Tetragonal La4SnSeS2 from first principles

La4SnSeS2 was modelled from La4SnSe3 (I4/mmm) by replacing 66.7% of the Se by S in an ordered pattern.

Method
Structure relaxed by r2SCAN in a DFT program. Relaxed separately: the hybrid HSE06, PBEsol and the machine-learned potential PET-OMat-S.

Computing times, on virtual CPUs of a shared AMD EPYC server
Method | k-points | One run
r2SCAN | 9×9×9 | 2.9 min on 1 CPU
PBEsol | 9×9×9 | 1.8 min on 1 CPU
HSE06 | 7×7×7 | 91 s on 8 CPUs
PET-OMat-S | n/a | under 1 s on 1 CPU
One run is the wall time to compute the 8-atom cell from scratch, at fixed geometry with those k-points, plus any analysis of its bands, orbitals and charges, which differs between methods.

The formation energy's elemental references include the S8 molecule. HSE06 tends to make a metal's bands too wide and its moments too large, so a GGA is often nearer to measurement. The density of states is a broadened average over interpolated bands, and can be 20% or more from the value at the Fermi level itself.

Properties
Property | r2SCAN | HSE06 | PBEsol | PET-OMat-S
Formation energy (eV/atom) | −2.004 | −1.940 | −1.786 | −1.744
Volume per atom (Å³) | 29.00 | 28.63 | 27.64 | 28.86
Bulk modulus (GPa) | n/a | 69 | 71 | 64
Density of states within 0.4 eV of E_F (states/eV per atom) | 0.45 | 0.35 | 0.47 | n/a
Shear modulus (GPa) | n/a | 39 | 37 | 32
Debye temperature from elasticity (K) | n/a | 278 | 271 | 254

It has no band gap in r2SCAN. It has none in HSE06 either.

Stability
At 0 K, r2SCAN finds no imaginary vibration at the zone centre.

Structure
The crystal is tetragonal (I-4m2). Its primitive cell in POSCAR format:
La4SnSeS2
1.0
-3.0774 6.1249 -3.0774
3.0774 6.1249 3.0774
3.0774 -6.1249 -3.0774
S Se Sn La
2 1 1 4
Direct
0.5 0.5 0
0.75 0.25 0.5
0.25 0.75 0.5
0 0 0
0.5052 0.0052 0.5
0.9948 0.4948 0.5
0.2587 0.2587 0
0.7413 0.7413 0